Relaxed structures: BaMgPdZn

In BaMgPdZn, a fraction x of the Zn atoms was replaced by Cd. Every composition used one cell of 12 atoms with 3 of these sites, and the atoms and the lattice relaxed.

BaMgPdZn (Cm), relaxed in r2SCAN (our DFT code):
{"group": "Cm", "cell": {"a": 8.038, "b": 4.641, "c": 6.277, "beta": 115.19}, "sites": [["Ba", "2a", 0.4992, 0.5, 0.9974], ["Mg", "2a", 0.4912, 0, 0.4736], ["Pd", "2a", 0.3148, 0.5, 0.4445], ["Zn", "2a", 0.1904, 0, 0.5713]]}

BaMgPdZn (Cm), relaxed in PBEsol (our DFT code):
{"group": "Cm", "cell": {"a": 7.978, "b": 4.607, "c": 6.15, "beta": 115.49}, "sites": [["Ba", "2a", 0.0007, 0, 0.002], ["Mg", "2a", 0.0096, 0.5, 0.529], ["Pd", "2a", 0.1859, 0, 0.5581], ["Zn", "2a", 0.3082, 0.5, 0.4242]]}

BaMgPdZn (Cm), relaxed in BEEF-vdW (VASP):
{"group": "Cm", "cell": {"a": 8.179, "b": 4.721, "c": 6.275, "beta": 115.67}, "sites": [["Ba", "2a", 0.0001, 0, 0.9998], ["Mg", "2a", 0.0101, 0.5, 0.5304], ["Pd", "2a", 0.1909, 0, 0.5729], ["Zn", "2a", 0.3033, 0.5, 0.4101]]}

Ba3Mg3Pd3Zn2Cd (Cm), relaxed in PBEsol (our DFT code):
{"group": "Cm", "cell": {"a": 8.051, "b": 13.965, "c": 6.172, "beta": 115.58}, "sites": [["Ba", "2a", 0.3454, 0, 0.9998], ["Ba", "4b", 0.3285, 0.3281, 0.0018], ["Cd", "2a", 0.1285, 0, 0.3905], ["Mg", "2a", 0.3503, 0.5, 0.552], ["Mg", "4b", 0.3425, 0.1671, 0.5274], ["Pd", "2a", 0.0248, 0.5, 0.5577], ["Pd", "4b", 0.0173, 0.17, 0.5618], ["Zn", "4b", 0.1438, 0.3344, 0.4288]]}

Ba3Mg3Pd3Zn2Cd (Cm), relaxed in BEEF-vdW (VASP):
{"group": "Cm", "cell": {"a": 8.256, "b": 14.312, "c": 6.307, "beta": 115.78}, "sites": [["Ba", "2a", 0.3228, 0, 0.0035], ["Ba", "4b", 0.3391, 0.3277, 0.0013], ["Cd", "2a", 0.0421, 0.5, 0.622], ["Mg", "2a", 0.3165, 0.5, 0.4464], ["Mg", "4b", 0.3227, 0.1676, 0.4697], ["Pd", "2a", 0.1377, 0, 0.4276], ["Pd", "4b", 0.1441, 0.3307, 0.4238], ["Zn", "4b", 0.0278, 0.1654, 0.5857]]}

Ba3Mg3Pd3Zn2Cd (Cm), relaxed in HSE12s (our DFT code):
{"group": "Cm", "cell": {"a": 8.196, "b": 14.22, "c": 6.332, "beta": 115.42}, "sites": [["Ba", "2a", 0.3433, 0, 0.0028], ["Ba", "4b", 0.3304, 0.3294, 0.0025], ["Cd", "2a", 0.1323, 0, 0.4002], ["Mg", "2a", 0.3471, 0.5, 0.5449], ["Mg", "4b", 0.3435, 0.1674, 0.5293], ["Pd", "2a", 0.024, 0.5, 0.5543], ["Pd", "4b", 0.0151, 0.1701, 0.5563], ["Zn", "4b", 0.1441, 0.334, 0.4305]]}

Ba3Mg3Pd3Zn2Cd (Cm), relaxed in HSE06 (our DFT code):
{"group": "Cm", "cell": {"a": 8.189, "b": 14.198, "c": 6.317, "beta": 115.46}, "sites": [["Ba", "2a", 0.3237, 0, 0.9979], ["Ba", "4b", 0.3366, 0.3294, 0.9979], ["Cd", "2a", 0.0343, 0.5, 0.5998], ["Mg", "2a", 0.3196, 0.5, 0.4556], ["Mg", "4b", 0.3234, 0.1674, 0.4714], ["Pd", "2a", 0.1423, 0, 0.4455], ["Pd", "4b", 0.1512, 0.3299, 0.443], ["Zn", "4b", 0.0222, 0.166, 0.5684]]}

Ba3Mg3Pd3ZnCd2 (Cm), relaxed in PBEsol (our DFT code):
{"group": "Cm", "cell": {"a": 8.132, "b": 14.101, "c": 6.202, "beta": 115.75}, "sites": [["Ba", "2a", 0.0088, 0, 0.9985], ["Ba", "4b", 0.4947, 0.162, 0.0002], ["Cd", "4b", 0.2015, 0.3324, 0.6023], ["Mg", "2a", 0.4903, 0, 0.4732], ["Mg", "4b", 0.4848, 0.3339, 0.4527], ["Pd", "2a", 0.319, 0.5, 0.4353], ["Pd", "4b", 0.3095, 0.1625, 0.4378], ["Zn", "2a", 0.1878, 0, 0.5674]]}

Ba3Mg3Pd3ZnCd2 (Cm), relaxed in HSE12s (our DFT code):
{"group": "Cm", "cell": {"a": 8.281, "b": 14.351, "c": 6.362, "beta": 115.61}, "sites": [["Ba", "2a", 0.4939, 0.5, 0.0019], ["Ba", "4b", 0.0047, 0.3369, 0.0023], ["Cd", "4b", 0.3012, 0.1673, 0.4052], ["Mg", "2a", 0.0116, 0.5, 0.5294], ["Mg", "4b", 0.0132, 0.1657, 0.5427], ["Pd", "2a", 0.1783, 0, 0.5592], ["Pd", "4b", 0.1895, 0.3377, 0.5576], ["Zn", "2a", 0.3121, 0.5, 0.4334]]}

BaMgPdCd (Cm), relaxed in r2SCAN (our DFT code):
{"group": "Cm", "cell": {"a": 8.291, "b": 4.785, "c": 6.368, "beta": 115.66}, "sites": [["Ba", "2a", 0.0003, 0, 0.0006], ["Cd", "2a", 0.3027, 0.5, 0.408], ["Mg", "2a", 0.0137, 0.5, 0.5412], ["Pd", "2a", 0.1877, 0, 0.5634]]}

BaMgPdCd (Cm), relaxed in PBEsol (our DFT code):
{"group": "Cm", "cell": {"a": 8.211, "b": 4.741, "c": 6.237, "beta": 115.93}, "sites": [["Ba", "2a", 0.5, 0.5, 0.9994], ["Cd", "2a", 0.3009, 0.5, 0.4025], ["Mg", "2a", 0.0149, 0.5, 0.545], ["Pd", "2a", 0.1886, 0, 0.5662]]}

BaMgPdCd (Cm), relaxed in HSE12s (our DFT code):
{"group": "Cm", "cell": {"a": 8.362, "b": 4.823, "c": 6.393, "beta": 115.79}, "sites": [["Ba", "2a", 0.0005, 0, 0.0016], ["Cd", "2a", 0.3029, 0.5, 0.4085], ["Mg", "2a", 0.014, 0.5, 0.542], ["Pd", "2a", 0.187, 0, 0.5612]]}

BaMgPdCd (Cm), relaxed in HSE06 (our DFT code):
{"group": "Cm", "cell": {"a": 8.355, "b": 4.82, "c": 6.379, "beta": 115.82}, "sites": [["Ba", "2a", 0.0004, 0, 0.0012], ["Cd", "2a", 0.3031, 0.5, 0.4089], ["Mg", "2a", 0.0138, 0.5, 0.5416], ["Pd", "2a", 0.1871, 0, 0.5615]]}
